Crystal record: Pb4Mg4S7Se (Cm)

This crystal was built from Pb4Cd4S7Se (Cm; itself made from CdS by substitution) by replacing Cd by Mg.

We optimised the atoms and lattice with plane-wave PBEsol in VASP, keeping the symmetry. We then ran the hybrid HSE06@PBE (GPAW) on the result. For comparison we relaxed it with the machine-learned potential PET-OMat-S.

Computing times, on virtual CPUs of a shared server
Method | k-points | One run
PBEsol (VASP) | 3×3×4 | not given
HSE06@PBE (GPAW) | 2×2×2 | 3.2 min on 4 CPUs
PET-OMat-S | n/a | under 1 s on 1 CPU
One run is the wall time to compute the 16-atom cell from scratch, at fixed geometry with those k-points, plus any analysis of its bands, orbitals and charges, which differs between methods.

A machine-learned potential finds that this structure, once disturbed, distorts and gains at least 17 meV per atom. Spin-orbit coupling is left out of the properties listed below, though the crystal holds Pb. The formation energy's elemental references include the S8 molecule.

data_Pb4Mg4S7Se
_symmetry_space_group_name_H-M 'Cm'
_symmetry_Int_Tables_number 8
_cell_length_a 16.553
_cell_length_b 8.641
_cell_length_c 6.011
_cell_angle_alpha 90
_cell_angle_beta 90.2
_cell_angle_gamma 90
loop_
_atom_site_label
_atom_site_fract_x
_atom_site_fract_y
_atom_site_fract_z
S1 0.8513 0 0.1072
S2 0.3996 0.251 0.6086
S3 0.3495 0 0.1047
S4 0.0639 0.2528 0.0699
S5 0.6883 0 0.573
Se1 0.1842 0 0.5698
Mg1 0.8375 0 0.5138
Mg2 0.413 0.2495 0.0163
Mg3 0.3422 0 0.5108
Pb1 0.0731 0.2588 0.5513
Pb2 0.6761 0 0.0504
Pb3 0.1718 0 0.062

Property | PBEsol | HSE06@PBE | PET-OMat-S
Band gap (eV) | 1.27 | 1.87 | n/a
Formation energy (eV/atom) | −0.858 | n/a | −0.887
Volume per atom (Å³) | 26.87 | n/a | 28.18
Harmonic-mean electron mass (m_e) | 0.615 | n/a | n/a

In PBEsol the gap is indirect; the valence edge is mainly S p and Pb s.

At 0 K, PET-OMat-S finds almost no stiffness against one strain.